Relaxed structures: Rh2PtIn

In Rh2PtIn, one In atom in 8 was replaced by Zn, Ag or Cd. All runs used one cell of 32 atoms, in which the atoms and the lattice relaxed.

Rh2PtIn (I4/mmm), relaxed in PBEsol:
{"group": "I4/mmm", "cell": {"a": 4.01, "c": 7.574}, "sites": [["In", "2b", 0, 0, 0.5], ["Pt", "2a", 0, 0, 0], ["Rh", "4d", 0, 0.5, 0.25]]}

Rh2PtIn (I4/mmm), relaxed in HSE06:
{"group": "I4/mmm", "cell": {"a": 4.039, "c": 7.515}, "sites": [["In", "2b", 0, 0, 0.5], ["Pt", "2a", 0, 0, 0], ["Rh", "4d", 0, 0.5, 0.25]]}

Zn substituting for In in Rh2PtIn (I4/mmm), 1 in 8, relaxed in r2SCAN:
{"group": "I4/mmm", "cell": {"a": 8.024, "c": 15.212}, "sites": [["In", "2a", 0, 0, 0], ["In", "4c", 0, 0.5, 0], ["In", "8f", 0.25, 0.25, 0.25], ["Pt", "4d", 0, 0.5, 0.25], ["Pt", "4e", 0, 0, 0.2494], ["Pt", "8h", 0.2456, 0.2456, 0.5], ["Rh", "16n", 0, 0.2441, 0.3775], ["Rh", "16n", 0, 0.2503, 0.1242], ["Zn", "2b", 0, 0, 0.5]]}

Zn substituting for In in Rh2PtIn (I4/mmm), 1 in 8, relaxed in PBEsol:
{"group": "I4/mmm", "cell": {"a": 7.981, "c": 15.128}, "sites": [["In", "2a", 0, 0, 0], ["In", "4c", 0, 0.5, 0], ["In", "8f", 0.25, 0.25, 0.25], ["Pt", "4d", 0, 0.5, 0.25], ["Pt", "4e", 0, 0, 0.2494], ["Pt", "8h", 0.2457, 0.2457, 0.5], ["Rh", "16n", 0, 0.2444, 0.3773], ["Rh", "16n", 0, 0.2505, 0.1242], ["Zn", "2b", 0, 0, 0.5]]}

Zn substituting for In in Rh2PtIn (I4/mmm), 1 in 8, relaxed in HSE06:
{"group": "I4/mmm", "cell": {"a": 8.044, "c": 15.001}, "sites": [["In", "2a", 0, 0, 0], ["In", "4c", 0, 0.5, 0], ["In", "8f", 0.25, 0.25, 0.25], ["Pt", "4d", 0, 0.5, 0.25], ["Pt", "4e", 0, 0, 0.2497], ["Pt", "8h", 0.2456, 0.2456, 0.5], ["Rh", "16n", 0, 0.2442, 0.3779], ["Rh", "16n", 0, 0.2498, 0.1242], ["Zn", "2b", 0, 0, 0.5]]}

Ag substituting for In in Rh2PtIn (I4/mmm), 1 in 8, relaxed in r2SCAN:
{"group": "I4/mmm", "cell": {"a": 8.027, "c": 15.297}, "sites": [["Ag", "2b", 0, 0, 0.5], ["In", "2a", 0, 0, 0], ["In", "4c", 0, 0.5, 0], ["In", "8f", 0.25, 0.25, 0.25], ["Pt", "4d", 0, 0.5, 0.25], ["Pt", "4e", 0, 0, 0.25], ["Pt", "8h", 0.2489, 0.2489, 0.5], ["Rh", "16n", 0, 0.2494, 0.3748], ["Rh", "16n", 0, 0.2497, 0.125]]}

Ag substituting for In in Rh2PtIn (I4/mmm), 1 in 8, relaxed in PBEsol:
{"group": "I4/mmm", "cell": {"a": 7.982, "c": 15.21}, "sites": [["Ag", "2b", 0, 0, 0.5], ["In", "2a", 0, 0, 0], ["In", "4c", 0, 0.5, 0], ["In", "8f", 0.25, 0.25, 0.25], ["Pt", "4d", 0, 0.5, 0.25], ["Pt", "4e", 0, 0, 0.2499], ["Pt", "8h", 0.2485, 0.2485, 0.5], ["Rh", "16n", 0, 0.249, 0.3751], ["Rh", "16n", 0, 0.2498, 0.1249]]}

Ag substituting for In in Rh2PtIn (I4/mmm), 1 in 8, relaxed in HSE06:
{"group": "I4/mmm", "cell": {"a": 8.052, "c": 15.051}, "sites": [["Ag", "2b", 0, 0, 0.5], ["In", "2a", 0, 0, 0], ["In", "4c", 0, 0.5, 0], ["In", "8f", 0.25, 0.25, 0.25], ["Pt", "4d", 0, 0.5, 0.25], ["Pt", "4e", 0, 0, 0.2501], ["Pt", "8h", 0.2488, 0.2488, 0.5], ["Rh", "16n", 0, 0.2467, 0.126], ["Rh", "16n", 0, 0.2472, 0.3736]]}

Cd substituting for In in Rh2PtIn (I4/mmm), 1 in 8, relaxed in r2SCAN:
{"group": "I4/mmm", "cell": {"a": 8.052, "c": 15.259}, "sites": [["Cd", "2b", 0, 0, 0.5], ["In", "2a", 0, 0, 0], ["In", "4c", 0, 0.5, 0], ["In", "8f", 0.25, 0.25, 0.25], ["Pt", "4d", 0, 0.5, 0.25], ["Pt", "4e", 0, 0, 0.2501], ["Pt", "8h", 0.2495, 0.2495, 0.5], ["Rh", "16n", 0, 0.2499, 0.125], ["Rh", "16n", 0, 0.2507, 0.3745]]}

Cd substituting for In in Rh2PtIn (I4/mmm), 1 in 8, relaxed in PBEsol:
{"group": "I4/mmm", "cell": {"a": 8.007, "c": 15.173}, "sites": [["Cd", "2b", 0, 0, 0.5], ["In", "2a", 0, 0, 0], ["In", "4c", 0, 0.5, 0], ["In", "8f", 0.25, 0.25, 0.25], ["Pt", "4d", 0, 0.5, 0.25], ["Pt", "4e", 0, 0, 0.2501], ["Pt", "8h", 0.2494, 0.2494, 0.5], ["Rh", "16n", 0, 0.25, 0.125], ["Rh", "16n", 0, 0.2503, 0.3747]]}

Cd substituting for In in Rh2PtIn (I4/mmm), 1 in 8, relaxed in HSE06:
{"group": "I4/mmm", "cell": {"a": 8.071, "c": 15.042}, "sites": [["Cd", "2b", 0, 0, 0.5], ["In", "2a", 0, 0, 0], ["In", "4c", 0, 0.5, 0], ["In", "8f", 0.25, 0.25, 0.25], ["Pt", "4d", 0, 0.5, 0.25], ["Pt", "4e", 0, 0, 0.2501], ["Pt", "8h", 0.2494, 0.2494, 0.5], ["Rh", "16n", 0, 0.2504, 0.1252], ["Rh", "16n", 0, 0.2517, 0.3741]]}
